BaSrLaHfO6 (Cm)

This crystal was built from Ba2LaHfO6 (C2/m) by replacing 50% of the Ba by Sr in an ordered pattern.

Method
Our DFT code relaxed the cell in r2SCAN, with our DFT code's soft PAW datasets, plane waves to 500 eV, Gaussian smearing of 0.1 eV. A copy was also relaxed with the hybrid HSE06 (our DFT code) and PBEsol (our DFT code).

Computing times, on virtual CPUs of a shared AMD EPYC server
Method | k-points | One run
r2SCAN (our DFT code) | 6×6×6 | 2.1 min on 1 CPU
PBEsol (our DFT code) | 6×6×6 | 75 s on 1 CPU
OFR2 (VASP) | 6×6×6 | not given
r2SCAN (our DFT code, second run) | 6×6×6 | 78 s on 1 CPU
HSE06 (our DFT code) | 6×6×6 | 86 s on 6 CPUs
HSEsol (our DFT code) | 6×6×6 | 1.9 min on 4 CPUs
One run is the wall time to compute the 10-atom cell from scratch, at fixed geometry with those k-points, plus any analysis of its bands, orbitals and charges, which differs between methods.

A machine-learned potential finds that this structure, once disturbed, distorts and gains at least 7 meV per atom. HSE06 tends to make a metal's bands too wide and its moments too large, so a GGA is often nearer to measurement. The density of states is a broadened average over interpolated bands, and can be 20% or more from the value at the Fermi level itself. The k-mesh alone can make changes of about 3% in the density of states, so its trend here is hardly resolved. A review of the runs doubts the band gap and density of states from HSE06 (our DFT code) and HSEsol (our DFT code), as a missing or small moment may come from starting with too little spin, or none.

Structure
The crystal is monoclinic (Cm). Its primitive cell in POSCAR format:
BaSrLaHfO6
1.0
5.2547 -3.0477 0.018
5.2547 3.0477 0.018
-3.4977 0 5.0435
O Sr Ba La Hf
6 1 1 1 1
Direct
0.2707 0.2707 0.1594
0.7311 0.7311 0.8156
0.8035 0.3092 0.3362
0.2143 0.6702 0.6844
0.6702 0.2143 0.6844
0.3092 0.8035 0.3362
0.2475 0.2475 0.7237
0.7529 0.7529 0.2623
0.0024 0.0024 0.0006
0.4983 0.4983 0.4972

Properties
Property | Method and value
Formation energy (eV/atom) | r2SCAN gives −3.201, HSE06 gives −2.946, PBEsol gives −3.017
Volume per atom (Å³) | r2SCAN gives 16.19, HSE06 gives 16.17, PBEsol gives 15.82
Density of states within 0.4 eV of E_F (states/eV per atom) | r2SCAN gives 0.93, HSE06 gives 0.73, PBEsol gives 0.88

It has no band gap in r2SCAN, and the states at the Fermi level are mainly O p. It has none in HSE06 or HSEsol either.

Stability
At 0 K, r2SCAN finds it unstable, with imaginary vibration at the zone centre (down to 52i cm⁻¹).